Relaxed structures: ScPtPdIn

Biaxial strain was applied to ScPtPdIn in the (111) plane. Positive strain is tensile. The atoms and the rest of the lattice relaxed, so that the only stress is the imposed one.

ScPtPdIn (F-43m), relaxed in mBEEF (VASP):
{"group": "F-43m", "cell": {"a": 6.521}, "sites": [["In", "4b", 0, 0, 0.5], ["Pd", "4c", 0.25, 0.25, 0.25], ["Pt", "4d", 0.25, 0.25, 0.75], ["Sc", "4a", 0, 0, 0]]}

ScPtPdIn (F-43m), relaxed in rev-vdW-DF2 (CP2K):
{"group": "F-43m", "cell": {"a": 6.558}, "sites": [["In", "4b", 0, 0, 0.5], ["Pd", "4d", 0.25, 0.25, 0.75], ["Pt", "4c", 0.25, 0.25, 0.25], ["Sc", "4a", 0, 0, 0]]}

ScPtPdIn (F-43m), -1.2% biaxial strain in the (111) plane, relaxed in r2SCAN (our DFT code):
{"group": "R3m", "cell": {"a": 4.566, "c": 11.438}, "sites": [["In", "3a", 0, 0, 0.4998], ["Pd", "3a", 0, 0, 0.7495], ["Pt", "3a", 0, 0, 0.2506], ["Sc", "3a", 0, 0, 0.0001]]}

ScPtPdIn (F-43m), -1.2% biaxial strain in the (111) plane, relaxed in PBEsol (our DFT code):
{"group": "R3m", "cell": {"a": 4.535, "c": 11.357}, "sites": [["In", "3a", 0, 0, 0.5002], ["Pd", "3a", 0, 0, 0.2506], ["Pt", "3a", 0, 0, 0.7493], ["Sc", "3a", 0, 0, 0.9999]]}

ScPtPdIn (F-43m), -1.2% biaxial strain in the (111) plane, relaxed in r2SCAN+SOC (our DFT code):
{"group": "R3m", "cell": {"a": 4.563, "c": 11.43}, "sites": [["In", "3a", 0, 0, 0.5002], ["Pd", "3a", 0, 0, 0.2505], ["Pt", "3a", 0, 0, 0.7494], ["Sc", "3a", 0, 0, 0.9999]]}

ScPtPdIn (F-43m), -1.2% biaxial strain in the (111) plane, relaxed in mBEEF (VASP):
{"group": "R3m", "cell": {"a": 4.556, "c": 11.406}, "sites": [["In", "3a", 0, 0, 0.5003], ["Pd", "3a", 0, 0, 0.2501], ["Pt", "3a", 0, 0, 0.7499], ["Sc", "3a", 0, 0, 0.9997]]}

ScPtPdIn (F-43m), -1.2% biaxial strain in the (111) plane, relaxed in HSE06 (our DFT code):
{"group": "R3m", "cell": {"a": 4.57, "c": 11.442}, "sites": [["In", "3a", 0, 0, 0.4999], ["Pd", "3a", 0, 0, 0.7495], ["Pt", "3a", 0, 0, 0.2505], ["Sc", "3a", 0, 0, 0.0001]]}

ScPtPdIn (F-43m), -2.4% biaxial strain in the (111) plane, relaxed in r2SCAN (our DFT code):
{"group": "R3m", "cell": {"a": 4.51, "c": 11.575}, "sites": [["In", "3a", 0, 0, 0.5004], ["Pd", "3a", 0, 0, 0.2512], ["Pt", "3a", 0, 0, 0.7487], ["Sc", "3a", 0, 0, 0.9998]]}

ScPtPdIn (F-43m), -2.4% biaxial strain in the (111) plane, relaxed in PBEsol (our DFT code):
{"group": "R3m", "cell": {"a": 4.48, "c": 11.492}, "sites": [["In", "3a", 0, 0, 0.5004], ["Pd", "3a", 0, 0, 0.2514], ["Pt", "3a", 0, 0, 0.7485], ["Sc", "3a", 0, 0, 0.9997]]}

ScPtPdIn (F-43m), -2.4% biaxial strain in the (111) plane, relaxed in r2SCAN+SOC (our DFT code):
{"group": "R3m", "cell": {"a": 4.507, "c": 11.567}, "sites": [["In", "3a", 0, 0, 0.5003], ["Pd", "3a", 0, 0, 0.2512], ["Pt", "3a", 0, 0, 0.7487], ["Sc", "3a", 0, 0, 0.9998]]}

ScPtPdIn (F-43m), -2.4% biaxial strain in the (111) plane, relaxed in mBEEF (VASP):
{"group": "R3m", "cell": {"a": 4.5, "c": 11.526}, "sites": [["In", "3a", 0, 0, 0.4997], ["Pd", "3a", 0, 0, 0.7497], ["Pt", "3a", 0, 0, 0.2503], ["Sc", "3a", 0, 0, 0.0004]]}

ScPtPdIn (F-43m), -2.4% biaxial strain in the (111) plane, relaxed in HSE06 (our DFT code):
{"group": "R3m", "cell": {"a": 4.514, "c": 11.572}, "sites": [["In", "3a", 0, 0, 0.4997], ["Pd", "3a", 0, 0, 0.7488], ["Pt", "3a", 0, 0, 0.2513], ["Sc", "3a", 0, 0, 0.0002]]}

ScPtPdIn (F-43m), -3.6% biaxial strain in the (111) plane, relaxed in r2SCAN (our DFT code):
{"group": "R3m", "cell": {"a": 4.455, "c": 11.738}, "sites": [["In", "3a", 0, 0, 0.4994], ["Pd", "3a", 0, 0, 0.748], ["Pt", "3a", 0, 0, 0.2522], ["Sc", "3a", 0, 0, 0.0004]]}

ScPtPdIn (F-43m), -3.6% biaxial strain in the (111) plane, relaxed in PBEsol (our DFT code):
{"group": "R3m", "cell": {"a": 4.425, "c": 11.652}, "sites": [["In", "3a", 0, 0, 0.5006], ["Pd", "3a", 0, 0, 0.2522], ["Pt", "3a", 0, 0, 0.7475], ["Sc", "3a", 0, 0, 0.9996]]}

ScPtPdIn (F-43m), -3.6% biaxial strain in the (111) plane, relaxed in r2SCAN+SOC (our DFT code):
{"group": "R3m", "cell": {"a": 4.452, "c": 11.727}, "sites": [["In", "3a", 0, 0, 0.4995], ["Pd", "3a", 0, 0, 0.748], ["Pt", "3a", 0, 0, 0.2522], ["Sc", "3a", 0, 0, 0.0003]]}

ScPtPdIn (F-43m), -3.6% biaxial strain in the (111) plane, relaxed in mBEEF (VASP):
{"group": "R3m", "cell": {"a": 4.445, "c": 11.664}, "sites": [["In", "3a", 0, 0, 0.5004], ["Pd", "3a", 0, 0, 0.2506], ["Pt", "3a", 0, 0, 0.7494], ["Sc", "3a", 0, 0, 0.9996]]}

ScPtPdIn (F-43m), -3.6% biaxial strain in the (111) plane, relaxed in HSE06 (our DFT code):
{"group": "R3m", "cell": {"a": 4.459, "c": 11.732}, "sites": [["In", "3a", 0, 0, 0.4995], ["Pd", "3a", 0, 0, 0.7482], ["Pt", "3a", 0, 0, 0.252], ["Sc", "3a", 0, 0, 0.0003]]}

ScPtPdIn (F-43m), -3.6% biaxial strain in the (111) plane, relaxed in rev-vdW-DF2 (CP2K):
{"group": "R3m", "cell": {"a": 4.47, "c": 11.781}, "sites": [["In", "3a", 0, 0, 0.4994], ["Pd", "3a", 0, 0, 0.7473], ["Pt", "3a", 0, 0, 0.2531], ["Sc", "3a", 0, 0, 0.0003]]}

ScPtPdIn (F-43m), -3.6% biaxial strain in the (111) plane, other dimensions held, relaxed in r2SCAN (our DFT code):
{"group": "R3m", "cell": {"a": 4.455, "c": 11.319}, "sites": [["In", "3a", 0, 0, 0.4997], ["Pd", "3a", 0, 0, 0.749], ["Pt", "3a", 0, 0, 0.251], ["Sc", "3a", 0, 0, 0.0003]]}

ScPtPdIn (F-43m), -3.6% biaxial strain in the (111) plane, other dimensions held, relaxed in PBEsol (our DFT code):
{"group": "R3m", "cell": {"a": 4.425, "c": 11.243}, "sites": [["In", "3a", 0, 0, 0.5004], ["Pd", "3a", 0, 0, 0.2511], ["Pt", "3a", 0, 0, 0.7489], ["Sc", "3a", 0, 0, 0.9997]]}

ScPtPdIn (F-43m), -3.6% biaxial strain in the (111) plane, other dimensions held, relaxed in r2SCAN+SOC (our DFT code):
{"group": "R3m", "cell": {"a": 4.452, "c": 11.312}, "sites": [["In", "3a", 0, 0, 0.4997], ["Pd", "3a", 0, 0, 0.7491], ["Pt", "3a", 0, 0, 0.251], ["Sc", "3a", 0, 0, 0.0003]]}

ScPtPdIn (F-43m), -3.6% biaxial strain in the (111) plane, other dimensions held, relaxed in mBEEF (VASP):
{"group": "R3m", "cell": {"a": 4.445, "c": 11.294}, "sites": [["In", "3a", 0, 0, 0.5004], ["Pd", "3a", 0, 0, 0.2505], ["Pt", "3a", 0, 0, 0.7496], ["Sc", "3a", 0, 0, 0.9995]]}

ScPtPdIn (F-43m), -3.6% biaxial strain in the (111) plane, other dimensions held, relaxed in HSE06 (our DFT code):
{"group": "R3m", "cell": {"a": 4.459, "c": 11.329}, "sites": [["In", "3a", 0, 0, 0.4997], ["Pd", "3a", 0, 0, 0.749], ["Pt", "3a", 0, 0, 0.2511], ["Sc", "3a", 0, 0, 0.0003]]}
